Relaxed structures: FeNiN

Biaxial strain was applied to FeNiN in the (001) plane. Positive strain is tensile. Indices refer to the conventional cell of the ordered crystal (P4/mmm). The atoms and the rest of the lattice relaxed, so that the only stress is the imposed one.

FeNiN (P4/mmm), spin-polarized, relaxed in PBE (GPAW):
{"group": "P4/mmm", "cell": {"a": 2.805, "c": 3.724}, "sites": [["Fe", "1c", 0.5, 0.5, 0], ["N", "1a", 0, 0, 0], ["Ni", "1b", 0, 0, 0.5]]}

FeNiN (P4/mmm), spin-polarized, relaxed in PBEsol (VASP):
{"group": "P4/mmm", "cell": {"a": 2.752, "c": 3.679}, "sites": [["Fe", "1c", 0.5, 0.5, 0], ["N", "1a", 0, 0, 0], ["Ni", "1b", 0, 0, 0.5]]}

FeNiN (P4/mmm), +0.5% biaxial strain in the (001) plane, spin-polarized, relaxed in PBE (GPAW):
{"group": "P4/mmm", "cell": {"a": 2.819, "c": 3.715}, "sites": [["Fe", "1c", 0.5, 0.5, 0], ["N", "1a", 0, 0, 0], ["Ni", "1b", 0, 0, 0.5]]}

FeNiN (P4/mmm), +0.5% biaxial strain in the (001) plane, spin-polarized, relaxed in PBEsol (VASP):
{"group": "P4/mmm", "cell": {"a": 2.766, "c": 3.67}, "sites": [["Fe", "1c", 0.5, 0.5, 0], ["N", "1a", 0, 0, 0], ["Ni", "1b", 0, 0, 0.5]]}

FeNiN (P4/mmm), +1% biaxial strain in the (001) plane, spin-polarized, relaxed in PBE (GPAW):
{"group": "P4/mmm", "cell": {"a": 2.833, "c": 3.706}, "sites": [["Fe", "1c", 0.5, 0.5, 0], ["N", "1a", 0, 0, 0], ["Ni", "1b", 0, 0, 0.5]]}

FeNiN (P4/mmm), +1% biaxial strain in the (001) plane, spin-polarized, relaxed in PBEsol (VASP):
{"group": "P4/mmm", "cell": {"a": 2.78, "c": 3.662}, "sites": [["Fe", "1c", 0.5, 0.5, 0], ["N", "1a", 0, 0, 0], ["Ni", "1b", 0, 0, 0.5]]}

FeNiN (P4/mmm), +1.5% biaxial strain in the (001) plane, spin-polarized, relaxed in PBE (GPAW):
{"group": "P4/mmm", "cell": {"a": 2.847, "c": 3.697}, "sites": [["Fe", "1c", 0.5, 0.5, 0], ["N", "1a", 0, 0, 0], ["Ni", "1b", 0, 0, 0.5]]}

FeNiN (P4/mmm), +1.5% biaxial strain in the (001) plane, spin-polarized, relaxed in PBEsol (VASP):
{"group": "P4/mmm", "cell": {"a": 2.794, "c": 3.653}, "sites": [["Fe", "1c", 0.5, 0.5, 0], ["N", "1a", 0, 0, 0], ["Ni", "1b", 0, 0, 0.5]]}

FeNiN (P4/mmm), +1.5% biaxial strain in the (001) plane, other dimensions held, spin-polarized, relaxed in PBE (GPAW):
{"group": "P4/mmm", "cell": {"a": 2.847, "c": 3.723}, "sites": [["Fe", "1c", 0.5, 0.5, 0], ["N", "1a", 0, 0, 0], ["Ni", "1b", 0, 0, 0.5]]}

FeNiN (P4/mmm), +1.5% biaxial strain in the (001) plane, other dimensions held, spin-polarized, relaxed in PBEsol (VASP):
{"group": "P4/mmm", "cell": {"a": 2.794, "c": 3.679}, "sites": [["Fe", "1c", 0.5, 0.5, 0], ["N", "1a", 0, 0, 0], ["Ni", "1b", 0, 0, 0.5]]}
